Relaxed structures: PdNiSi2

The outermost plane of Si on both faces of a (010) film of PdNiSi2 was replaced by Ge or Sn. The film has 16 atoms in its cell. They relaxed, at the in-plane lattice that an earlier step gave it.

A (010) film of PdNiSi2, about 11 Å thick (on the ordered crystal's own axes), relaxed in PBEsol (GPAW):
16
Lattice="5.8281 0 0 0 3.3872 0 0 0 22.8612" pbc="T T F"
Si 0.593 1.694 6.661
Pd 4.014 1.694 7.255
Ni 1.765 0 7.569
Si 5.28 0 8.31
Si 2.543 1.694 9.109
Pd 1.037 0 10.124
Ni 4.704 1.694 10.091
Si 3.378 0 10.979
Si 0.464 1.694 11.882
Pd 3.951 1.694 12.737
Ni 1.79 0 12.77
Si 5.457 0 13.752
Si 2.366 1.694 14.551
Ni 4.679 1.694 15.292
Pd 1.1 0 15.606
Si 3.507 0 16.2

A (010) film of PdNiSi2, about 11 Å thick (on the ordered crystal's own axes), relaxed in PBE (VASP):
16
Lattice="5.8281 0 0 0 3.3872 0 0 0 22.8612" pbc="T T F"
Si 0.586 1.694 6.557
Pd 4.007 1.694 7.164
Ni 1.757 0 7.5
Si 5.288 0 8.242
Si 2.559 1.694 9.069
Pd 1.039 0 10.097
Ni 4.701 1.694 10.075
Si 3.374 0 10.969
Si 0.46 1.694 11.892
Ni 1.787 0 12.787
Pd 3.953 1.694 12.765
Si 5.473 0 13.792
Si 2.374 1.694 14.619
Ni 4.671 1.694 15.361
Pd 1.093 0 15.697
Si 3.5 0 16.304

A (010) film of PdNiSi2, about 11 Å thick (on the ordered crystal's own axes), relaxed in RPBE (SIESTA):
16
Lattice="5.8281 0 0 0 3.3872 0 0 0 22.8612" pbc="T T F"
Si 0.585 1.694 6.463
Pd 3.979 1.694 7.064
Ni 1.755 0 7.461
Si 5.278 0 8.193
Si 2.58 1.694 9.041
Pd 1.041 0 10.081
Ni 4.712 1.694 10.051
Si 3.382 0 10.952
Si 0.468 1.694 11.909
Ni 1.798 0 12.81
Pd 3.955 1.694 12.78
Si 5.494 0 13.82
Si 2.364 1.694 14.669
Ni 4.669 1.694 15.4
Pd 1.065 0 15.797
Si 3.499 0 16.398

A (010) film of PdNiSi2, about 11 Å thick (on the ordered crystal's own axes), with Ge for the outermost Si, relaxed in PBEsol (GPAW):
16
Lattice="5.8281 0 0 0 3.3872 0 0 0 22.5111" pbc="T T F"
Ge 0.631 1.694 6.268
Pd 4.002 1.694 7.125
Ni 1.811 0 7.414
Si 5.33 0 8.107
Si 2.497 1.694 8.934
Ni 4.68 1.694 9.888
Pd 1.008 0 9.978
Si 3.355 0 10.797
Si 0.441 1.694 11.714
Pd 3.922 1.694 12.533
Ni 1.766 0 12.623
Si 5.411 0 13.577
Si 2.416 1.694 14.404
Ni 4.725 1.694 15.098
Pd 1.088 0 15.386
Ge 3.545 0 16.243

A (010) film of PdNiSi2, about 11 Å thick (on the ordered crystal's own axes), with Ge for the outermost Si, relaxed in RPBE (SIESTA):
16
Lattice="5.8281 0 0 0 3.3872 0 0 0 22.5111" pbc="T T F"
Ge 0.647 1.694 5.941
Pd 3.966 1.694 6.925
Ni 1.79 0 7.306
Si 5.347 0 7.97
Si 2.522 1.694 8.855
Ni 4.678 1.694 9.842
Pd 1.008 0 9.942
Si 3.355 0 10.767
Si 0.441 1.694 11.745
Pd 3.922 1.694 12.569
Ni 1.764 0 12.669
Si 5.436 0 13.656
Si 2.433 1.694 14.541
Ni 4.704 1.694 15.205
Pd 1.052 0 15.586
Ge 3.561 0 16.571

A (010) film of PdNiSi2, about 11 Å thick (on the ordered crystal's own axes), with Sn for the outermost Si, relaxed in PBEsol (GPAW):
16
Lattice="5.8281 0 0 0 3.3872 0 0 0 22.5111" pbc="T T F"
Sn 0.755 1.694 5.865
Pd 3.986 1.694 7.142
Ni 1.866 0 7.491
Si 5.376 0 8.066
Si 2.435 1.694 8.935
Ni 4.625 1.694 9.868
Pd 0.957 0 10.017
Si 3.312 0 10.787
Si 0.398 1.694 11.724
Pd 3.871 1.694 12.494
Ni 1.711 0 12.643
Si 5.349 0 13.576
Si 2.462 1.694 14.445
Ni 4.781 1.694 15.021
Pd 1.072 0 15.369
Sn 3.669 0 16.646

A (010) film of PdNiSi2, about 11 Å thick (on the ordered crystal's own axes), with Sn for the outermost Si, relaxed in PBE (VASP):
16
Lattice="5.8281 0 0 0 3.3872 0 0 0 22.5111" pbc="T T F"
Sn 0.774 1.694 5.699
Pd 3.985 1.694 7.039
Ni 1.841 0 7.426
Si 5.376 0 7.996
Si 2.454 1.694 8.883
Ni 4.616 1.694 9.854
Pd 0.96 0 9.982
Si 3.307 0 10.781
Si 0.393 1.694 11.731
Pd 3.874 1.694 12.529
Ni 1.702 0 12.657
Si 5.368 0 13.628
Si 2.462 1.694 14.515
Ni 4.755 1.694 15.085
Pd 1.071 0 15.472
Sn 3.688 0 16.812

A (010) film of PdNiSi2, about 11 Å thick (on the ordered crystal's own axes), with Sn for the outermost Si, relaxed in RPBE (SIESTA):
16
Lattice="5.8281 0 0 0 3.3872 0 0 0 22.5111" pbc="T T F"
Sn 0.784 1.694 5.565
Pd 3.958 1.694 6.924
Ni 1.808 0 7.381
Si 5.353 0 7.953
Si 2.483 1.694 8.85
Ni 4.635 1.694 9.831
Pd 0.971 0 9.96
Si 3.321 0 10.765
Si 0.407 1.694 11.746
Pd 3.885 1.694 12.551
Ni 1.721 0 12.68
Si 5.397 0 13.661
Si 2.439 1.694 14.558
Ni 4.722 1.694 15.13
Pd 1.044 0 15.587
Sn 3.698 0 16.946
